Relaxed structures: TiNbPdZn

One point defect at a time was put into TiNbPdZn: Zn-on-Nb antisite; Pd-on-Nb antisite; Pd vacancy. The perfect cell has 32 atoms. Its lattice was held, and the atoms relaxed.

A neutral Zn-on-Nb antisite in TiNbPdZn (P4mm), 32-atom cell, relaxed in r2SCAN:
{"group": "I4mm", "cell": {"a": 7.988, "c": 15.828}, "sites": [["Nb", "2a", 0, 0, 0.8593], ["Nb", "4b", 0, 0.5, 0.3612], ["Nb", "8c", 0.2475, 0.2475, 0.3634], ["Pd", "2a", 0, 0, 0.1148], ["Pd", "2a", 0, 0, 0.6167], ["Pd", "4b", 0, 0.5, 0.1201], ["Pd", "8c", 0.249, 0.249, 0.1218], ["Ti", "8d", 0, 0.2493, 0.4995], ["Ti", "8d", 0, 0.2523, 0.9997], ["Zn", "2a", 0, 0, 0.3727], ["Zn", "8d", 0, 0.2434, 0.2324], ["Zn", "8d", 0, 0.2489, 0.7309]]}

A neutral Zn-on-Nb antisite in TiNbPdZn (P4mm), 32-atom cell, relaxed in PBEsol:
{"group": "I4mm", "cell": {"a": 7.911, "c": 15.769}, "sites": [["Nb", "2a", 0, 0, 0.8599], ["Nb", "4b", 0, 0.5, 0.3614], ["Nb", "8c", 0.2481, 0.2481, 0.3637], ["Pd", "2a", 0, 0, 0.1151], ["Pd", "2a", 0, 0, 0.6171], ["Pd", "4b", 0, 0.5, 0.1201], ["Pd", "8c", 0.2493, 0.2493, 0.1212], ["Ti", "8d", 0, 0.249, 0.499], ["Ti", "8d", 0, 0.2525, 0.9995], ["Zn", "2a", 0, 0, 0.3717], ["Zn", "8d", 0, 0.2437, 0.2327], ["Zn", "8d", 0, 0.249, 0.7313]]}

A neutral Zn-on-Nb antisite in TiNbPdZn (P4mm), 32-atom cell, relaxed in r2SCAN+D3(BJ):
{"group": "I4mm", "cell": {"a": 7.936, "c": 15.735}, "sites": [["Nb", "2a", 0, 0, 0.8593], ["Nb", "4b", 0, 0.5, 0.3608], ["Nb", "8c", 0.2474, 0.2474, 0.3631], ["Pd", "2a", 0, 0, 0.1149], ["Pd", "2a", 0, 0, 0.6171], ["Pd", "4b", 0, 0.5, 0.1207], ["Pd", "8c", 0.2491, 0.2491, 0.1219], ["Ti", "8d", 0, 0.2491, 0.4992], ["Ti", "8d", 0, 0.2527, 0.9997], ["Zn", "2a", 0, 0, 0.3717], ["Zn", "8d", 0, 0.2429, 0.2326], ["Zn", "8d", 0, 0.2488, 0.7311]]}

A neutral Pd-on-Nb antisite in TiNbPdZn (P4mm), 32-atom cell, relaxed in r2SCAN:
{"group": "I4mm", "cell": {"a": 7.988, "c": 15.828}, "sites": [["Nb", "2a", 0, 0, 0.857], ["Nb", "4b", 0, 0.5, 0.3614], ["Nb", "8c", 0.2484, 0.2484, 0.8636], ["Pd", "2a", 0, 0, 0.1157], ["Pd", "2a", 0, 0, 0.3677], ["Pd", "2a", 0, 0, 0.6187], ["Pd", "4b", 0, 0.5, 0.1204], ["Pd", "8c", 0.2495, 0.2495, 0.1215], ["Ti", "8d", 0, 0.2478, 0.4994], ["Ti", "8d", 0, 0.2535, 0], ["Zn", "8d", 0, 0.2424, 0.2334], ["Zn", "8d", 0, 0.2513, 0.7307]]}

A neutral Pd-on-Nb antisite in TiNbPdZn (P4mm), 32-atom cell, relaxed in PBEsol:
{"group": "I4mm", "cell": {"a": 7.911, "c": 15.769}, "sites": [["Nb", "2a", 0, 0, 0.8578], ["Nb", "4b", 0, 0.5, 0.3617], ["Nb", "8c", 0.2479, 0.2479, 0.8638], ["Pd", "2a", 0, 0, 0.1159], ["Pd", "2a", 0, 0, 0.3668], ["Pd", "2a", 0, 0, 0.6184], ["Pd", "4b", 0, 0.5, 0.1205], ["Pd", "8c", 0.2498, 0.2498, 0.1209], ["Ti", "8d", 0, 0.2478, 0.4989], ["Ti", "8d", 0, 0.2534, 0], ["Zn", "8d", 0, 0.2427, 0.2337], ["Zn", "8d", 0, 0.2511, 0.7311]]}

A neutral Pd-on-Nb antisite in TiNbPdZn (P4mm), 32-atom cell, relaxed in r2SCAN+D3(BJ):
{"group": "I4mm", "cell": {"a": 7.936, "c": 15.735}, "sites": [["Nb", "2a", 0, 0, 0.857], ["Nb", "4b", 0, 0.5, 0.361], ["Nb", "8c", 0.2484, 0.2484, 0.8633], ["Pd", "2a", 0, 0, 0.1159], ["Pd", "2a", 0, 0, 0.3668], ["Pd", "2a", 0, 0, 0.6189], ["Pd", "4b", 0, 0.5, 0.1209], ["Pd", "8c", 0.2496, 0.2496, 0.1216], ["Ti", "8d", 0, 0.2478, 0.4992], ["Ti", "8d", 0, 0.2536, 0], ["Zn", "8d", 0, 0.2423, 0.2336], ["Zn", "8d", 0, 0.2511, 0.7309]]}

A neutral Pd vacancy in TiNbPdZn (P4mm), 32-atom cell, relaxed in r2SCAN:
{"group": "I4mm", "cell": {"a": 7.988, "c": 15.828}, "sites": [["Nb", "2a", 0, 0, 0.3628], ["Nb", "2a", 0, 0, 0.8698], ["Nb", "4b", 0, 0.5, 0.3618], ["Nb", "8c", 0.2467, 0.2467, 0.3607], ["Pd", "2a", 0, 0, 0.6193], ["Pd", "4b", 0, 0.5, 0.1237], ["Pd", "8c", 0.2479, 0.2479, 0.1196], ["Ti", "8d", 0, 0.2511, 0.0029], ["Ti", "8d", 0, 0.2521, 0.5004], ["Zn", "8d", 0, 0.2424, 0.2278], ["Zn", "8d", 0, 0.2473, 0.732]]}

A neutral Pd vacancy in TiNbPdZn (P4mm), 32-atom cell, relaxed in PBEsol:
{"group": "I4mm", "cell": {"a": 7.911, "c": 15.769}, "sites": [["Nb", "2a", 0, 0, 0.3634], ["Nb", "2a", 0, 0, 0.8678], ["Nb", "4b", 0, 0.5, 0.3621], ["Nb", "8c", 0.2476, 0.2476, 0.3614], ["Pd", "2a", 0, 0, 0.6187], ["Pd", "4b", 0, 0.5, 0.1229], ["Pd", "8c", 0.2482, 0.2482, 0.1196], ["Ti", "8d", 0, 0.2499, 0.0025], ["Ti", "8d", 0, 0.2525, 0.5002], ["Zn", "8d", 0, 0.2421, 0.2283], ["Zn", "8d", 0, 0.2481, 0.7321]]}

A neutral Pd vacancy in TiNbPdZn (P4mm), 32-atom cell, relaxed in r2SCAN+D3(BJ):
{"group": "I4mm", "cell": {"a": 7.936, "c": 15.735}, "sites": [["Nb", "2a", 0, 0, 0.3629], ["Nb", "2a", 0, 0, 0.869], ["Nb", "4b", 0, 0.5, 0.3613], ["Nb", "8c", 0.2469, 0.2469, 0.3606], ["Pd", "2a", 0, 0, 0.6194], ["Pd", "4b", 0, 0.5, 0.124], ["Pd", "8c", 0.2476, 0.2476, 0.1199], ["Ti", "8d", 0, 0.2505, 0.0029], ["Ti", "8d", 0, 0.2524, 0.5004], ["Zn", "8d", 0, 0.2414, 0.2278], ["Zn", "8d", 0, 0.2473, 0.732]]}
